Relaxed structures: BaAu2VSe4

Films of BaAu2VSe4 were cut with (001) or (010) faces. Each has the bulk's composition, and bare surfaces. Indices refer to the conventional cell of the ordered crystal (I222). The in-plane lattice was held at the bulk's, and all atoms relaxed.

BaAu2VSe4 (I222), spin-polarized, relaxed in r2SCAN (VASP):
{"group": "I222", "cell": {"a": 6.546, "b": 8.114, "c": 8.408}, "sites": [["Au", "4j", 0, 0.5, 0.1698], ["Ba", "2a", 0, 0, 0], ["Se", "8k", 0.1936, 0.1737, 0.3314], ["V", "2c", 0, 0, 0.5]]}

BaAu2VSe4 (I222), spin-polarized, relaxed in PBEsol (VASP):
{"group": "I222", "cell": {"a": 6.402, "b": 7.806, "c": 8.288}, "sites": [["Au", "4j", 0, 0.5, 0.1684], ["Ba", "2a", 0, 0, 0], ["Se", "8k", 0.1895, 0.1852, 0.3305], ["V", "2c", 0, 0, 0.5]]}

The (001) surface of BaAu2VSe4 (I222), 8.3 Å film, spin-polarized, relaxed in r2SCAN (VASP):
16
Lattice="6.5462 0 0 0 8.1144 0 0 0 19.9542" pbc="T T F"
Au 3.273 0 6.417
Se 1.328 1.478 6.419
Se 5.218 6.637 6.419
V 0 0 7.714
Ba 3.273 4.057 8.103
Se 5.285 1.407 9.178
Se 1.261 6.707 9.178
Au 3.273 0 9.288
Au 0 4.057 10.666
Se 2.012 2.65 10.776
Se 4.534 5.464 10.776
Ba 0 0 11.851
V 3.273 4.057 12.241
Se 4.601 2.58 13.535
Au 0 4.057 13.537
Se 1.945 5.535 13.535

The (001) surface of BaAu2VSe4 (I222), 8.3 Å film, spin-polarized, relaxed in PBEsol (VASP):
16
Lattice="6.4021 0 0 0 7.8067 0 0 0 19.9542" pbc="T T F"
Se 1.287 1.49 6.472
Se 5.116 6.317 6.472
Au 3.201 0 6.59
V 0 0 7.765
Ba 3.201 3.903 8.084
Se 5.204 1.43 9.226
Se 1.198 6.376 9.226
Au 3.201 0 9.399
Au 0 3.903 10.555
Se 2.003 2.473 10.728
Se 4.399 5.334 10.728
Ba 0 0 11.87
V 3.201 3.903 12.189
Au 0 3.903 13.365
Se 4.488 2.413 13.483
Se 1.915 5.393 13.483

The (010) surface of BaAu2VSe4 (I222), 7.8 Å film, spin-polarized, relaxed in r2SCAN (VASP):
16
Lattice="8.4086 0 0 0 6.5462 0 0 0 19.7939" pbc="T T F"
Se 6.795 2.15 6.363
Se 1.614 4.397 6.363
V 0 3.273 7.654
Au 6.952 0.172 7.774
Au 1.456 6.374 7.774
Ba 4.204 3.273 8.236
Se 1.328 1.887 9.101
Se 7.081 4.659 9.101
Se 5.532 1.386 10.693
Se 2.876 5.16 10.693
Ba 0 0 11.558
Au 2.748 3.101 12.02
Au 5.661 3.445 12.02
V 4.204 0 12.14
Se 2.59 1.124 13.431
Se 5.818 5.423 13.431

The (010) surface of BaAu2VSe4 (I222), 7.8 Å film, spin-polarized, relaxed in PBEsol (VASP):
16
Lattice="8.2871 0 0 0 6.4021 0 0 0 19.7939" pbc="T T F"
Se 6.685 2.153 6.404
Se 1.603 4.25 6.404
V 0 3.201 7.738
Au 6.901 0.322 7.988
Au 1.386 6.08 7.988
Ba 4.144 3.201 8.217
Se 1.316 1.828 9.184
Se 6.971 4.574 9.184
Se 5.46 1.373 10.61
Se 2.828 5.029 10.61
Ba 0 0 11.577
Au 2.757 2.879 11.806
Au 5.53 3.523 11.806
V 4.144 0 12.056
Se 2.541 1.048 13.39
Se 5.746 5.354 13.39
